Relaxed structures: NaGa4

Biaxial strain was applied to NaGa4 in the (001) plane. Positive strain is tensile. The atoms and the rest of the lattice relaxed, so that the only stress is the imposed one.

NaGa4 (I4/mmm), relaxed in PBE+D3(BJ) (VASP):
{"group": "I4/mmm", "cell": {"a": 4.189, "c": 11.209}, "sites": [["Ga", "4d", 0, 0.5, 0.25], ["Ga", "4e", 0, 0, 0.3899], ["Na", "2a", 0, 0, 0]]}

NaGa4 (I4/mmm), relaxed in PBE (SIESTA):
{"group": "I4/mmm", "cell": {"a": 4.303, "c": 11.377}, "sites": [["Ga", "4d", 0, 0.5, 0.25], ["Ga", "4e", 0, 0, 0.3891], ["Na", "2a", 0, 0, 0]]}

NaGa4 (I4/mmm), -1.2% biaxial strain in the (001) plane, relaxed in PBEsol (GPAW) (doubtful):
{"group": "I4/mmm", "cell": {"a": 4.151, "c": 11.307}, "sites": [["Ga", "4d", 0, 0.5, 0.25], ["Ga", "4e", 0, 0, 0.39], ["Na", "2a", 0, 0, 0]]}

NaGa4 (I4/mmm), -1.2% biaxial strain in the (001) plane, relaxed in PBE+D3(BJ) (VASP):
{"group": "I4/mmm", "cell": {"a": 4.138, "c": 11.266}, "sites": [["Ga", "4d", 0, 0.5, 0.25], ["Ga", "4e", 0, 0, 0.3904], ["Na", "2a", 0, 0, 0]]}

NaGa4 (I4/mmm), -1.2% biaxial strain in the (001) plane, relaxed in r2SCAN (VASP):
{"group": "I4/mmm", "cell": {"a": 4.135, "c": 11.189}, "sites": [["Ga", "4d", 0, 0.5, 0.25], ["Ga", "4e", 0, 0, 0.3896], ["Na", "2a", 0, 0, 0]]}

NaGa4 (I4/mmm), -1.2% biaxial strain in the (001) plane, relaxed in PBE (SIESTA):
{"group": "I4/mmm", "cell": {"a": 4.251, "c": 11.441}, "sites": [["Ga", "4d", 0, 0.5, 0.25], ["Ga", "4e", 0, 0, 0.3897], ["Na", "2a", 0, 0, 0]]}

NaGa4 (I4/mmm), -2.4% biaxial strain in the (001) plane, relaxed in PBEsol (GPAW) (doubtful):
{"group": "I4/mmm", "cell": {"a": 4.101, "c": 11.37}, "sites": [["Ga", "4d", 0, 0.5, 0.25], ["Ga", "4e", 0, 0, 0.3905], ["Na", "2a", 0, 0, 0]]}

NaGa4 (I4/mmm), -2.4% biaxial strain in the (001) plane, relaxed in PBE+D3(BJ) (VASP):
{"group": "I4/mmm", "cell": {"a": 4.087, "c": 11.324}, "sites": [["Ga", "4d", 0, 0.5, 0.25], ["Ga", "4e", 0, 0, 0.3909], ["Na", "2a", 0, 0, 0]]}

NaGa4 (I4/mmm), -2.4% biaxial strain in the (001) plane, relaxed in r2SCAN (VASP):
{"group": "I4/mmm", "cell": {"a": 4.085, "c": 11.244}, "sites": [["Ga", "4d", 0, 0.5, 0.25], ["Ga", "4e", 0, 0, 0.3901], ["Na", "2a", 0, 0, 0]]}

NaGa4 (I4/mmm), -2.4% biaxial strain in the (001) plane, relaxed in PBE (SIESTA):
{"group": "I4/mmm", "cell": {"a": 4.199, "c": 11.492}, "sites": [["Ga", "4d", 0, 0.5, 0.25], ["Ga", "4e", 0, 0, 0.3901], ["Na", "2a", 0, 0, 0]]}

NaGa4 (I4/mmm), -3.6% biaxial strain in the (001) plane, relaxed in PBEsol (GPAW) (doubtful):
{"group": "I4/mmm", "cell": {"a": 4.051, "c": 11.435}, "sites": [["Ga", "4d", 0, 0.5, 0.25], ["Ga", "4e", 0, 0, 0.391], ["Na", "2a", 0, 0, 0]]}

NaGa4 (I4/mmm), -3.6% biaxial strain in the (001) plane, relaxed in PBE+D3(BJ) (VASP):
{"group": "I4/mmm", "cell": {"a": 4.037, "c": 11.383}, "sites": [["Ga", "4d", 0, 0.5, 0.25], ["Ga", "4e", 0, 0, 0.3913], ["Na", "2a", 0, 0, 0]]}

NaGa4 (I4/mmm), -3.6% biaxial strain in the (001) plane, relaxed in r2SCAN (VASP):
{"group": "I4/mmm", "cell": {"a": 4.035, "c": 11.3}, "sites": [["Ga", "4d", 0, 0.5, 0.25], ["Ga", "4e", 0, 0, 0.3906], ["Na", "2a", 0, 0, 0]]}

NaGa4 (I4/mmm), -3.6% biaxial strain in the (001) plane, relaxed in PBE (SIESTA):
{"group": "I4/mmm", "cell": {"a": 4.148, "c": 11.539}, "sites": [["Ga", "4d", 0, 0.5, 0.25], ["Ga", "4e", 0, 0, 0.3904], ["Na", "2a", 0, 0, 0]]}

NaGa4 (I4/mmm), -3.6% biaxial strain in the (001) plane, other dimensions held, relaxed in PBEsol (GPAW) (doubtful):
{"group": "I4/mmm", "cell": {"a": 4.051, "c": 11.248}, "sites": [["Ga", "4d", 0, 0.5, 0.25], ["Ga", "4e", 0, 0, 0.391], ["Na", "2a", 0, 0, 0]]}

NaGa4 (I4/mmm), -3.6% biaxial strain in the (001) plane, other dimensions held, relaxed in PBE+D3(BJ) (VASP):
{"group": "I4/mmm", "cell": {"a": 4.037, "c": 11.21}, "sites": [["Ga", "4d", 0, 0.5, 0.25], ["Ga", "4e", 0, 0, 0.3913], ["Na", "2a", 0, 0, 0]]}

NaGa4 (I4/mmm), -3.6% biaxial strain in the (001) plane, other dimensions held, relaxed in r2SCAN (VASP):
{"group": "I4/mmm", "cell": {"a": 4.035, "c": 11.142}, "sites": [["Ga", "4d", 0, 0.5, 0.25], ["Ga", "4e", 0, 0, 0.3906], ["Na", "2a", 0, 0, 0]]}

NaGa4 (I4/mmm), -3.6% biaxial strain in the (001) plane, other dimensions held, relaxed in PBE (SIESTA):
{"group": "I4/mmm", "cell": {"a": 4.148, "c": 11.376}, "sites": [["Ga", "4d", 0, 0.5, 0.25], ["Ga", "4e", 0, 0, 0.3905], ["Na", "2a", 0, 0, 0]]}
